Relaxed structures from a DFT study of Ga on Al's site in AlF3 (R-3c)

They can include metastable forms and reference structures, such as a clean host or a free molecule. Learned potentials proposed many of the starting structures, and made any amorphous part.

A periodic cell (Al15F48Ga), relaxed in r2SCAN:
64
Lattice="-4.884 -8.4593 0 -9.768 0 0 -4.884 -2.8198 -8.323" pbc="T T T"
F -14.233 -9.874 -7.279
F -16.084 -8.114 -7.278
F -11.187 -8.135 -7.298
F -13.635 -7.391 -7.28
F -8.753 -7.354 -7.265
F -11.76 -5.658 -7.265
F -6.893 -5.621 -7.3
F -8.786 -3.905 -7.266
F -11.217 -3.162 -7.299
F -9.242 -9.827 -7.243
F -13.656 -3.999 -7.24
F -6.402 -3.09 -7.243
Al -14.65 -8.46 -6.244
Al -9.762 -8.44 -6.23
Al -12.192 -4.242 -6.229
Al -7.342 -4.236 -6.23
F -15.665 -9.524 -5.205
F -10.778 -9.539 -5.218
F -13.22 -8.806 -5.206
F -8.338 -8.764 -5.166
F -15.065 -7.047 -5.205
F -10.218 -7.039 -5.201
F -13.186 -5.313 -5.165
F -8.327 -5.333 -5.201
F -5.882 -4.567 -5.22
F -10.75 -4.548 -5.202
F -12.636 -2.813 -5.218
F -7.772 -2.841 -5.166
Al -14.65 -5.639 -4.163
Al -9.765 -5.639 -4.163
Al -12.208 -1.41 -4.163
Al -7.324 -1.41 -4.163
F -11.76 -8.437 -3.16
F -6.347 -5.968 -3.162
F -11.192 -2.513 -3.159
F -6.896 -8.466 -3.108
F -13.65 -6.713 -3.107
F -8.781 -6.731 -3.124
F -11.205 -5.947 -3.124
F -9.313 -4.239 -3.125
F -4.467 -4.232 -3.12
F -6.313 -2.473 -3.12
F -3.867 -1.754 -3.121
F -8.754 -1.74 -3.107
Al -12.19 -7.042 -2.095
Al -7.339 -7.037 -2.096
Al -9.769 -2.84 -2.096
Al -4.881 -2.82 -2.082
F -13.13 -8.189 -1.082
F -10.747 -7.374 -1.059
F -5.875 -7.281 -1.085
F -7.771 -5.623 -1.058
F -10.778 -3.924 -1.06
F -10.29 -1.454 -1.081
F -8.314 -8.118 -1.026
F -12.638 -5.658 -1.025
F -5.896 -3.888 -1.045
F -3.447 -3.164 -1.047
F -8.345 -3.146 -1.026
F -5.3 -1.405 -1.047
Al -12.208 -4.229 -0.002
Al -7.323 -4.23 -0.001
Ga -9.766 0 0
Al -4.882 0 -0.001

A periodic cell (Al15F48Ga, charge -2), relaxed in r2SCAN:
64
Lattice="-4.884 -8.4593 0 -9.768 0 0 -4.884 -2.8198 -8.323" pbc="T T T"
F -11.237 -8.102 -7.281
F -8.761 -7.339 -7.26
F -11.744 -5.673 -7.263
F -6.907 -5.696 -7.284
F -8.803 -3.933 -7.268
F -11.162 -3.15 -7.281
F -14.203 -9.878 -7.234
F -16.095 -8.159 -7.243
F -13.666 -7.379 -7.246
F -6.506 -3.04 -7.164
F -9.118 -9.775 -7.138
F -13.668 -4.131 -7.147
Al -9.77 -8.484 -6.251
Al -12.228 -4.227 -6.251
Al -7.307 -4.231 -6.257
Al -14.654 -8.469 -6.232
F -10.808 -9.577 -5.239
F -15.68 -9.496 -5.19
F -13.247 -8.838 -5.196
F -15.035 -7.061 -5.199
F -10.22 -7.046 -5.231
F -8.333 -5.336 -5.233
F -10.76 -4.558 -5.228
F -5.846 -4.584 -5.237
F -12.647 -2.781 -5.233
F -8.366 -8.716 -5.059
F -13.129 -5.325 -5.059
F -7.805 -2.894 -5.072
Al -9.77 -5.647 -4.2
Al -7.341 -1.424 -4.152
Al -7.326 -9.857 -4.146
Al -14.64 -5.66 -4.148
F -11.673 -8.374 -3.348
F -6.453 -5.939 -3.34
F -11.183 -2.62 -3.322
F -8.797 -6.745 -3.156
F -9.309 -4.254 -3.157
F -6.887 -8.456 -3.059
F -13.641 -6.745 -3.064
F -11.203 -5.941 -3.146
F -4.517 -4.254 -3.088
F -6.301 -2.434 -3.091
F -8.778 -1.75 -3.07
F -3.839 -1.799 -3.09
Al -12.096 -7.109 -2.089
Al -7.349 -6.936 -2.089
Al -9.862 -2.903 -2.089
Al -4.887 -2.829 -2.06
F -12.474 -8.481 -1.154
F -10.517 -7.243 -1.103
F -5.985 -6.607 -1.133
F -8.017 -5.494 -1.115
F -10.792 -4.197 -1.123
F -5.97 -3.84 -1.054
F -3.467 -3.265 -1.057
F -10.806 -1.874 -1.122
F -5.216 -1.385 -1.054
F -8.238 -8.074 -0.993
F -12.639 -5.773 -0.986
F -8.435 -3.108 -0.99
Ga -14.639 -8.454 -0.393
Al -9.722 -8.433 -0.004
Al -12.206 -4.301 -0.005
Al -7.383 -4.218 -0.005

A periodic cell (Al15F48Ga, charge -1, atomic moments summing to 0.9 μB), relaxed in r2SCAN:
64
Lattice="-4.884 -8.4593 0 -9.768 0 0 -4.884 -2.8198 -8.323" pbc="T T T"
F -14.242 -9.878 -7.268
F -16.083 -8.103 -7.268
F -11.178 -8.141 -7.308
F -13.628 -7.395 -7.271
F -6.893 -5.611 -7.311
F -11.222 -3.166 -7.302
F -9.084 -9.721 -7.163
F -8.752 -7.288 -7.248
F -11.702 -5.695 -7.246
F -13.642 -4.19 -7.163
F -8.844 -3.936 -7.249
F -6.572 -3.01 -7.168
Al -14.65 -8.459 -6.245
Al -9.744 -8.428 -6.223
Al -12.191 -4.264 -6.223
Al -7.36 -4.228 -6.225
F -15.674 -9.51 -5.211
F -10.778 -9.545 -5.224
F -13.226 -8.821 -5.213
F -15.048 -7.046 -5.211
F -10.233 -7.031 -5.199
F -8.327 -5.35 -5.202
F -5.871 -4.565 -5.232
F -10.738 -4.539 -5.198
F -12.643 -2.804 -5.231
F -8.343 -8.709 -5.088
F -13.135 -5.338 -5.087
F -7.815 -2.874 -5.088
Al -14.65 -5.64 -4.163
Al -9.766 -5.64 -4.163
Al -12.207 -1.41 -4.163
Al -7.324 -1.41 -4.163
F -11.716 -8.405 -3.237
F -6.397 -5.942 -3.237
F -11.189 -2.571 -3.238
F -6.889 -8.476 -3.093
F -13.66 -6.713 -3.092
F -8.794 -6.74 -3.126
F -11.205 -5.929 -3.123
F -9.3 -4.248 -3.126
F -4.484 -4.233 -3.114
F -6.305 -2.458 -3.113
F -3.858 -1.77 -3.114
F -8.753 -1.734 -3.101
Al -12.171 -7.051 -2.1
Al -7.34 -7.016 -2.103
Al -9.787 -2.851 -2.102
Al -4.882 -2.82 -2.08
F -12.959 -8.269 -1.158
F -5.89 -7.09 -1.162
F -10.448 -1.558 -1.162
F -10.688 -7.343 -1.076
F -7.829 -5.584 -1.08
F -10.78 -3.991 -1.078
F -5.904 -3.884 -1.055
F -3.449 -3.176 -1.058
F -5.29 -1.401 -1.057
F -8.311 -8.113 -1.023
F -12.639 -5.667 -1.015
F -8.354 -3.138 -1.018
Al -12.208 -4.229 -0.001
Al -7.324 -4.23 -0.001
Ga -9.765 0 -0.001
Al -4.882 0 -0.001

A periodic cell (Al15F48Ga, charge -2), relaxed in r2SCAN:
64
Lattice="-4.884 -8.4593 0 -9.768 0 0 -4.884 -2.8198 -8.323" pbc="T T T"
Al -12.172 -7.073 -8.303
Al -7.316 -7.025 -8.293
Ga -5.357 -3.106 -7.875
F -14.374 -9.792 -7.362
F -13.391 -4.094 -7.391
F -11.175 -8.134 -7.263
F -13.611 -7.38 -7.254
F -8.761 -7.384 -7.281
F -6.946 -5.623 -7.274
F -8.816 -3.956 -7.3
F -9.243 -9.853 -7.18
F -16.095 -8.065 -7.221
F -11.635 -5.724 -7.234
F -11.123 -3.164 -7.239
F -12.195 -10.622 -6.912
Al -7.232 -3.932 -6.363
Al -14.644 -8.453 -6.239
Al -9.741 -8.499 -6.232
Al -12.136 -4.265 -6.248
F -15.649 -9.536 -5.208
F -13.234 -8.852 -5.203
F -15.039 -7.052 -5.185
F -10.158 -7.071 -5.192
F -13.184 -5.305 -5.19
F -8.316 -5.286 -5.232
F -10.752 -4.576 -5.157
F -5.878 -4.543 -5.177
F -12.626 -2.829 -5.23
F -10.735 -9.533 -5.114
F -8.301 -8.775 -5.145
F -7.782 -2.983 -4.863
Al -9.689 -5.659 -4.175
Al -4.875 -5.614 -4.171
Al -12.182 -1.439 -4.165
Al -7.321 -1.428 -4.136
F -11.775 -8.434 -3.183
F -11.175 -2.595 -3.229
F -6.866 -8.495 -3.122
F -13.612 -6.654 -3.142
F -8.689 -6.733 -3.125
F -11.139 -6.01 -3.111
F -6.298 -5.969 -3.128
F -9.302 -4.275 -3.079
F -4.443 -4.207 -3.122
F -3.833 -1.765 -3.103
F -8.739 -1.732 -3.075
F -6.28 -2.441 -3.046
Al -7.263 -7.071 -2.053
Al -9.749 -2.851 -2.09
Al -4.86 -2.82 -2.059
Al -12.225 -7.082 -2.05
F -10.324 -1.487 -1.235
F -13.148 -8.136 -1.092
F -8.339 -8.149 -1.075
F -10.729 -7.417 -1.086
F -5.899 -7.332 -1.045
F -12.581 -5.612 -1.033
F -7.756 -5.636 -1.035
F -10.751 -3.938 -1.026
F -5.863 -3.923 -1.045
F -8.305 -3.187 -1.021
F -3.429 -3.157 -1.048
F -5.295 -1.427 -1.027
Al -9.744 -8.456 -0.002

A periodic cell (Al37F114Ga), relaxed in r2SCAN:
152
Lattice="0 0 -12.4844 7.326 9.8692 4.1615 12.21 -1.4099 -4.1615" pbc="T T T"
F 12.715 0.04 -15.563
Al 12.213 1.431 -14.548
F 6.318 0.338 -13.522
F 11.195 0.342 -13.529
F 8.756 1.063 -13.525
F 13.639 1.094 -13.494
F 11.777 2.831 -13.518
Al 4.881 0.002 -12.485
Al 9.766 -0.001 -12.481
Al 12.21 4.237 -12.479
F 3.44 -0.346 -11.452
F 10.781 -1.066 -11.444
F 8.335 -0.335 -11.436
F 5.296 1.408 -11.44
F 10.188 1.412 -11.445
F 3.448 3.161 -11.442
F 8.336 3.156 -11.446
F 13.223 3.165 -11.443
F 5.894 3.886 -11.447
F 10.778 3.895 -11.441
F 15.665 3.893 -11.443
F 12.632 5.644 -11.441
F 15.642 7.378 -11.431
F 18.028 8.172 -11.402
Al 4.879 2.822 -10.404
Al 9.768 2.822 -10.404
Al 14.654 2.821 -10.403
Al 17.074 7.042 -10.386
Al 12.21 7.054 -10.403
F 2.024 0.003 -9.367
F 6.899 0.002 -9.366
F 11.793 0 -9.364
F 3.869 1.754 -9.363
F 8.754 1.754 -9.364
F 13.643 1.751 -9.361
F 6.311 2.483 -9.365
F 11.203 2.483 -9.371
F 4.459 4.229 -9.36
F 9.345 4.233 -9.364
F 14.228 4.228 -9.361
F 6.315 5.956 -9.376
F 11.194 5.987 -9.366
F 16.081 5.963 -9.355
F 8.746 6.716 -9.355
F 13.639 6.708 -9.36
F 11.788 8.463 -9.365
F 16.652 8.444 -9.332
Al 2.442 1.412 -8.32
Al 7.319 1.413 -8.328
Al 12.208 1.411 -8.325
Al 4.887 5.641 -8.323
Al 9.768 5.643 -8.322
Al 14.645 5.636 -8.317
F 3.454 0.34 -7.283
F 8.32 0.334 -7.289
F 13.219 0.344 -7.278
F 1.013 1.066 -7.282
F 5.891 1.072 -7.285
F 10.756 1.08 -7.313
F 2.868 2.818 -7.274
F 7.744 2.821 -7.285
F 12.626 2.817 -7.281
F 5.898 4.578 -7.279
F 10.778 4.566 -7.285
F 15.657 4.566 -7.279
F 8.34 5.301 -7.28
F 13.216 5.298 -7.28
F 10.209 7.037 -7.269
F 15.068 7.049 -7.281
F 5.306 7.063 -7.29
F 13.216 8.8 -7.281
F 8.329 8.707 -7.24
Al 9.752 0.013 -6.26
Al 0 0 -6.242
Al 4.886 -0.002 -6.243
Al 7.33 4.232 -6.242
Al 12.206 4.227 -6.241
Al 9.784 8.446 -6.224
Al 14.65 8.46 -6.241
F 6.32 -0.341 -5.203
F 11.207 -0.249 -5.244
F 4.469 1.41 -5.203
F 9.327 1.422 -5.215
F 14.23 1.396 -5.194
F 6.321 3.161 -5.204
F 11.197 3.157 -5.203
F 3.879 3.893 -5.205
F 8.759 3.893 -5.199
F 13.639 3.881 -5.205
F 6.91 5.642 -5.203
F 11.792 5.638 -5.199
F 16.668 5.641 -5.21
F 8.781 7.379 -5.171
F 13.646 7.387 -5.199
F 18.524 7.393 -5.203
F 6.317 8.115 -5.207
F 11.216 8.125 -5.195
F 16.082 8.119 -5.201
Al 4.891 2.823 -4.167
Al 9.768 2.816 -4.162
Al 14.649 2.817 -4.161
Al 7.328 7.048 -4.159
Al 12.217 7.046 -4.156
Al 17.094 7.047 -4.164
F 2.884 0.014 -3.152
F 7.748 -0.004 -3.119
F 10.79 1.743 -3.129
F 5.897 1.751 -3.124
F 3.455 2.495 -3.129
F 8.342 2.472 -3.118
F 13.221 2.503 -3.108
F 5.308 4.231 -3.123
F 10.191 4.225 -3.12
F 15.077 4.23 -3.124
F 8.333 5.976 -3.113
F 13.225 5.976 -3.119
F 5.893 6.707 -3.123
F 10.782 6.704 -3.121
F 15.667 6.705 -3.121
F 7.743 8.459 -3.12
F 12.637 8.457 -3.118
F 17.512 8.456 -3.117
Al 2.462 1.417 -2.098
Al 7.326 1.405 -2.081
Al 4.882 5.638 -2.081
Al 9.768 5.637 -2.08
Al 14.657 5.637 -2.08
F 1.508 0.287 -1.082
F 3.894 1.081 -1.053
F 6.904 2.815 -1.043
F 3.871 4.566 -1.041
F 8.758 4.563 -1.043
F 13.642 4.573 -1.037
F 6.313 5.294 -1.041
F 11.2 5.303 -1.038
F 16.088 5.298 -1.043
F 9.348 7.047 -1.039
F 14.24 7.051 -1.044
F 11.201 8.794 -1.048
F 16.096 8.805 -1.032
F 8.755 9.525 -1.04
Ga 0 -0.001 0
Al 7.326 4.222 -0.005
Al 9.77 8.46 -0.003
Al 14.655 8.457 0
F 7.76 5.628 1.033
F 5.897 7.365 1.01
F 10.78 7.396 1.041
F 8.341 8.117 1.045
F 13.218 8.121 1.038
Al 7.323 7.028 2.063
F 6.821 8.419 3.08

A periodic cell (Al37F114Ga, charge -2), relaxed in r2SCAN:
152
Lattice="0 0 -12.4844 7.326 9.8692 4.1615 12.21 -1.4099 -4.1615" pbc="T T T"
F 12.708 0.037 -15.515
F 9.763 -0.744 -15.242
Al 12.215 1.385 -14.56
F 6.313 0.339 -13.512
F 8.723 1.032 -13.51
F 13.656 1.122 -13.469
F 11.786 2.826 -13.524
F 11.215 0.378 -13.426
Al 4.883 0.011 -12.481
Al 9.752 -0.015 -12.462
Al 12.205 4.225 -12.49
Ga 19.046 8.188 -12.07
F 13.214 3.155 -11.451
F 15.653 3.866 -11.464
F 15.551 7.317 -11.466
F 10.793 -1.011 -11.363
F 3.537 -0.345 -11.384
F 8.33 -0.262 -11.35
F 5.329 1.426 -11.433
F 10.166 1.433 -11.441
F 3.465 3.17 -11.437
F 8.333 3.163 -11.441
F 5.899 3.897 -11.44
F 10.772 3.899 -11.442
F 12.624 5.632 -11.45
Al 17.158 7.378 -10.537
Al 4.888 2.832 -10.393
Al 9.767 2.823 -10.396
Al 14.648 2.823 -10.41
Al 12.204 7.052 -10.407
F 2.038 -0.007 -9.369
F 3.88 1.758 -9.357
F 8.748 1.763 -9.352
F 13.63 1.761 -9.372
F 6.319 2.481 -9.351
F 11.205 2.48 -9.37
F 9.349 4.224 -9.352
F 14.227 4.237 -9.384
F 6.319 5.925 -9.387
F 11.198 5.966 -9.384
F 16.08 6.007 -9.411
F 8.76 6.678 -9.369
F 13.624 6.725 -9.363
F 11.784 8.46 -9.36
F 6.885 -0.009 -9.329
F 11.808 -0.001 -9.343
F 4.476 4.235 -9.346
F 16.604 8.308 -9.01
Al 14.706 5.669 -8.375
Al 2.437 1.409 -8.334
Al 7.329 1.406 -8.306
Al 12.21 1.406 -8.309
Al 9.781 5.649 -8.312
Al 4.895 5.685 -8.304
F 8.549 8.573 -7.368
F 3.458 0.338 -7.293
F 8.346 0.349 -7.279
F 13.227 0.352 -7.298
F 1.027 1.065 -7.272
F 5.886 1.076 -7.277
F 10.753 1.089 -7.311
F 2.874 2.802 -7.26
F 7.73 2.826 -7.267
F 12.648 2.816 -7.283
F 10.796 4.528 -7.31
F 5.898 4.585 -7.271
F 15.668 4.569 -7.307
F 8.359 5.296 -7.261
F 13.248 5.288 -7.309
F 15.062 7.048 -7.261
F 5.255 7.075 -7.285
F 13.248 8.806 -7.293
F 10.343 6.959 -7.224
Al 12.227 4.231 -6.263
Al 0.011 0.006 -6.225
Al 4.875 -0.005 -6.248
Al 9.793 -0.01 -6.216
Al 7.317 4.242 -6.226
Al 9.816 8.424 -6.246
Al 14.662 8.466 -6.236
F 6.29 -0.37 -5.236
F 11.172 -0.266 -5.219
F 4.462 1.403 -5.197
F 9.302 1.433 -5.215
F 14.241 1.424 -5.2
F 6.292 3.173 -5.187
F 11.193 3.175 -5.216
F 3.855 3.887 -5.193
F 8.742 3.888 -5.184
F 13.642 3.894 -5.204
F 11.803 5.64 -5.219
F 6.909 5.654 -5.199
F 16.646 5.658 -5.244
F 8.803 7.376 -5.155
F 13.652 7.388 -5.196
F 18.537 7.384 -5.199
F 11.225 8.123 -5.171
F 16.085 8.115 -5.191
F 6.314 8.166 -5.194
Al 9.772 2.8 -4.163
Al 14.642 2.808 -4.16
Al 12.224 7.038 -4.164
Al 17.106 7.034 -4.162
Al 7.309 7.092 -4.19
Al 4.846 2.818 -4.141
F 2.904 -0.002 -3.161
F 7.543 0.043 -3.188
F 5.864 1.804 -3.081
F 10.796 1.8 -3.105
F 3.426 2.46 -3.106
F 8.341 2.472 -3.102
F 13.231 2.517 -3.093
F 5.284 4.242 -3.125
F 10.172 4.242 -3.142
F 15.077 4.229 -3.129
F 8.321 6.001 -3.121
F 13.223 5.958 -3.136
F 5.903 6.715 -3.118
F 10.792 6.695 -3.128
F 15.664 6.693 -3.132
F 17.501 8.446 -3.138
F 7.747 8.475 -3.113
F 12.635 8.451 -3.126
Al 7.315 1.4 -2.081
Al 9.755 5.641 -2.1
Al 14.655 5.632 -2.086
Al 4.875 5.653 -2.094
Al 2.395 1.35 -2.029
F 1.485 0.284 -1.076
F 8.751 4.562 -1.058
F 11.188 5.29 -1.05
F 16.079 5.293 -1.061
F 9.363 7.048 -1.064
F 14.195 7.041 -1.076
F 11.191 8.779 -1.07
F 16.027 8.789 -1.088
F 3.906 1.09 -1.033
F 6.909 2.812 -1.028
F 3.87 4.59 -1.037
F 13.636 4.568 -1.046
F 6.308 5.29 -1.049
F 8.771 9.528 -1.044
Al 7.324 4.225 -0.007
Al 14.641 8.445 -0.01
Al 9.776 8.458 0.002
F 5.886 7.276 0.928
F 7.774 5.612 1.027
F 10.775 7.369 1.031
F 8.349 8.064 0.982
F 13.173 8.104 1.004
Al 7.322 7.027 2.05
F 6.788 8.408 2.885

A periodic cell (Al37F114Ga, charge -1, atomic moments summing to 0.9 μB), relaxed in r2SCAN:
152
Lattice="0 0 -12.4844 7.326 9.8692 4.1615 12.21 -1.4099 -4.1615" pbc="T T T"
F 12.876 0.145 -15.477
Al 12.233 1.446 -14.534
F 6.335 0.329 -13.506
F 11.188 0.354 -13.514
F 8.757 1.057 -13.522
F 11.758 2.846 -13.508
F 13.639 1.17 -13.402
Al 4.871 0.01 -12.486
Al 9.763 -0.007 -12.478
Al 12.211 4.242 -12.479
F 3.447 -0.36 -11.45
F 10.784 -1.057 -11.434
F 8.334 -0.309 -11.403
F 5.293 1.409 -11.426
F 10.185 1.416 -11.444
F 8.334 3.149 -11.445
F 3.446 3.17 -11.437
F 13.229 3.173 -11.444
F 5.892 3.884 -11.445
F 10.773 3.909 -11.445
F 15.667 3.891 -11.444
F 12.634 5.652 -11.446
F 15.57 7.336 -11.403
F 17.856 8.26 -11.317
Al 4.871 2.826 -10.398
Al 9.771 2.827 -10.405
Al 14.66 2.82 -10.402
Al 12.209 7.064 -10.409
Al 17.051 7.052 -10.373
F 2.038 0.002 -9.353
F 6.885 0.005 -9.363
F 11.803 0.002 -9.372
F 3.863 1.756 -9.361
F 8.751 1.764 -9.363
F 13.645 1.757 -9.362
F 6.306 2.488 -9.361
F 11.226 2.498 -9.405
F 9.348 4.234 -9.364
F 14.221 4.226 -9.363
F 6.316 5.873 -9.405
F 11.193 5.989 -9.381
F 8.739 6.704 -9.358
F 13.636 6.708 -9.363
F 11.794 8.47 -9.369
F 4.443 4.218 -9.344
F 16.077 5.941 -9.346
F 16.588 8.408 -9.241
Al 2.438 1.418 -8.317
Al 7.316 1.416 -8.328
Al 12.201 1.411 -8.329
Al 4.899 5.646 -8.324
Al 14.641 5.634 -8.318
Al 9.771 5.655 -8.322
F 10.691 1.118 -7.406
F 3.46 0.341 -7.283
F 8.299 0.326 -7.3
F 13.227 0.357 -7.293
F 1.018 1.059 -7.273
F 5.886 1.077 -7.284
F 7.743 2.824 -7.283
F 12.621 2.815 -7.285
F 10.778 4.546 -7.302
F 5.899 4.58 -7.264
F 15.648 4.555 -7.283
F 8.348 5.299 -7.277
F 13.208 5.296 -7.286
F 15.058 7.05 -7.282
F 5.291 7.063 -7.288
F 13.217 8.803 -7.282
F 2.892 2.806 -7.241
F 10.282 6.995 -7.241
F 8.339 8.514 -7.154
Al 9.748 0.039 -6.273
Al 0 0 -6.242
Al 4.889 -0.006 -6.244
Al 7.338 4.237 -6.237
Al 12.199 4.222 -6.248
Al 9.788 8.421 -6.212
Al 14.647 8.466 -6.241
F 11.197 -0.055 -5.33
F 6.319 -0.344 -5.202
F 4.478 1.41 -5.203
F 14.245 1.396 -5.196
F 9.254 1.464 -5.243
F 6.328 3.164 -5.199
F 11.188 3.16 -5.208
F 3.888 3.904 -5.201
F 8.758 3.913 -5.183
F 13.637 3.879 -5.22
F 6.915 5.645 -5.199
F 11.793 5.636 -5.202
F 16.644 5.653 -5.243
F 13.65 7.382 -5.2
F 18.518 7.4 -5.211
F 6.309 8.102 -5.192
F 11.237 8.133 -5.184
F 16.076 8.119 -5.202
F 8.845 7.342 -5.078
Al 4.895 2.825 -4.166
Al 9.765 2.804 -4.163
Al 14.637 2.814 -4.16
Al 7.335 7.048 -4.156
Al 12.22 7.043 -4.156
Al 17.098 7.041 -4.167
F 2.948 0.052 -3.244
F 7.742 -0.01 -3.115
F 5.9 1.751 -3.122
F 10.797 1.756 -3.127
F 3.459 2.519 -3.139
F 8.343 2.47 -3.103
F 13.22 2.586 -3.079
F 5.315 4.233 -3.122
F 10.188 4.225 -3.121
F 15.093 4.241 -3.14
F 8.31 5.962 -3.08
F 13.23 5.971 -3.124
F 5.891 6.703 -3.122
F 10.785 6.696 -3.121
F 15.672 6.703 -3.124
F 7.733 8.457 -3.112
F 12.651 8.454 -3.121
F 17.498 8.457 -3.132
Al 2.485 1.408 -2.111
Al 7.327 1.396 -2.076
Al 4.876 5.639 -2.082
Al 9.765 5.632 -2.079
Al 14.665 5.634 -2.086
F 1.68 0.199 -1.168
F 3.966 1.123 -1.081
F 14.243 7.051 -1.059
F 11.202 8.768 -1.082
F 6.902 2.808 -1.038
F 3.869 4.569 -1.04
F 8.763 4.55 -1.04
F 13.644 4.576 -1.039
F 6.307 5.287 -1.041
F 11.202 5.31 -1.039
F 16.09 5.29 -1.047
F 9.351 7.043 -1.04
F 16.089 8.819 -1.034
F 8.752 9.516 -1.05
Ga 0 0 0
Al 7.325 4.217 -0.005
Al 14.665 8.449 0.001
Al 9.773 8.467 -0.006
F 5.896 7.29 0.917
F 7.778 5.613 1.023
F 10.779 7.402 1.038
F 8.348 8.105 1.029
F 13.201 8.131 1.021
Al 7.303 7.013 2.05
F 6.66 8.315 2.992

A periodic cell (Al15F48Ga, charge -2), relaxed in r2SCAN:
64
Lattice="-4.884 -8.4593 0 -9.768 0 0 -4.884 -2.8198 -8.323" pbc="T T T"
Ga -4.89 -2.831 -7.942
F -11.097 -8.186 -7.362
F -6.897 -5.524 -7.365
F -11.292 -3.214 -7.358
F -14.312 -9.907 -7.299
F -16.067 -8.029 -7.295
F -13.565 -7.448 -7.296
F -8.712 -9.411 -7.23
F -8.747 -7.089 -7.238
F -11.513 -5.801 -7.239
F -13.534 -4.68 -7.243
F -9.022 -4.052 -7.248
F -7.055 -2.834 -7.222
Al -14.647 -8.464 -6.292
Al -9.667 -8.387 -6.266
Al -12.181 -4.357 -6.266
Al -7.442 -4.188 -6.266
F -15.692 -9.499 -5.262
F -10.753 -9.539 -5.284
F -13.231 -8.853 -5.261
F -15.022 -7.042 -5.26
F -5.896 -4.55 -5.291
F -12.646 -2.841 -5.29
F -10.223 -7.039 -5.196
F -8.332 -5.352 -5.205
F -10.739 -4.551 -5.195
F -8.348 -8.67 -5.03
F -13.091 -5.358 -5.031
F -7.856 -2.912 -5.019
Al -12.191 -9.868 -4.203
Al -14.663 -5.633 -4.205
Al -12.206 -1.435 -4.205
Al -9.764 -5.646 -4.15
F -11.729 -8.399 -3.281
F -6.401 -5.965 -3.287
F -11.169 -2.572 -3.284
F -4.494 -4.228 -3.161
F -6.288 -2.456 -3.159
F -3.857 -1.791 -3.163
F -6.882 -8.51 -3.12
F -13.686 -6.707 -3.118
F -8.772 -6.734 -3.123
F -11.204 -5.958 -3.123
F -9.315 -4.244 -3.124
F -8.725 -1.717 -3.118
Al -12.227 -7.062 -2.094
Al -7.304 -7.068 -2.097
Al -9.761 -2.807 -2.099
Al -4.879 -2.824 -2.122
F -13.027 -8.253 -1.188
F -5.867 -7.168 -1.2
F -10.398 -1.514 -1.203
F -8.374 -8.15 -1.076
F -10.729 -7.361 -1.087
F -12.626 -5.594 -1.072
F -7.791 -5.623 -1.086
F -10.768 -3.951 -1.088
F -5.863 -3.918 -1.107
F -8.288 -3.193 -1.077
F -3.434 -3.132 -1.114
F -5.336 -1.418 -1.116
Al -7.265 -4.259 -0.025
Al -2.443 -4.174 -0.026
Al -4.927 -0.04 -0.027
